WRuRhAl (P4mm)

WRuRhAl was derived from NbRuRhAl (P4mm; itself made from RuAl by substitution) by replacing Nb by W.

Structure relaxed by r2SCAN in our DFT code. Relaxed separately: PBEsol (our DFT code).

Computing times, on virtual CPUs of a shared Intel Xeon (Granite Rapids) server
Method | k-points | One run
r2SCAN (our DFT code) | 12×12×6 | 71 s on 1 CPU
r2SCAN (VASP) | 12×12×6 | not given
PBEsol (our DFT code) | 12×12×6 | 37 s on 1 CPU
r2SCAN+rVV10 (VASP) | 12×12×6 | not given
One run is the wall time to compute the 4-atom cell from scratch, at fixed geometry with those k-points, plus any analysis of its bands, orbitals and charges, which differs between methods.

The plasma energy is the unscreened one, from the bands' slopes on the Fermi surface, which was sampled on a fine grid of its own, and not on the k-mesh. It is not the plasmon's energy, which is shifted by transitions between bands. Among metals that have been measured, Drude fits to optical data mostly come within 10% of such values for simple and noble metals. They are up to about 40% lower for transition metals and their compounds, and lower still for strongly correlated ones. The mean over directions is a root mean square. Spin-orbit coupling can matter with W: in tests on metals with 5d elements, it lowered the plasma energy by 5% typically and 17% at most. The product ρλ of resistivity and mean free path follows from the Fermi surface alone, which was sampled on a fine grid of its own, and not on the k-mesh. It assumes one mean free path λ for all electrons, and gives neither ρ nor λ by itself. The smaller it is, the less resistivity a thin film's or wire's surfaces add. As a guide to real films it is rough: among metals that have been measured, fits to resistivity against thickness match it for some, and are larger for most, at times tenfold. The mean over directions is a harmonic one. Spin-orbit coupling can matter with W: in tests on W and Pt, it raised ρλ by 10 to 25%.

Formation energy (eV/atom): r2SCAN gives −0.497, PBEsol gives −0.471
Volume per atom (Å³): r2SCAN gives 13.96, PBEsol gives 13.83
Drude plasma energy (mean over directions), in eV: r2SCAN gives 6.02, PBEsol gives 6.04
Resistivity times mean free path, ρλ (mean over directions), in 10⁻¹⁶ Ω m²: r2SCAN gives 8.13, PBEsol gives 7.97

It has no band gap in r2SCAN, and the states at the Fermi level are mainly W d, Ru d and Rh d.

At 0 K, the machine-learned potential PET-OMat-S finds no imaginary vibration in a supercell of 16 atoms.

The crystal is tetragonal (P4mm). Its primitive cell in JSON:
{"lattice_angstrom": [[2.8655, 0.0, 0.0], [0.0, 2.8655, 0.0], [0.0, 0.0, 6.7987]], "species": ["Al", "W", "Ru", "Rh"], "fractional": [[0.0, 0.0, 0.997], [0.0, 0.0, 0.5069], [0.5, 0.5, 0.7646], [0.5, 0.5, 0.2315]]}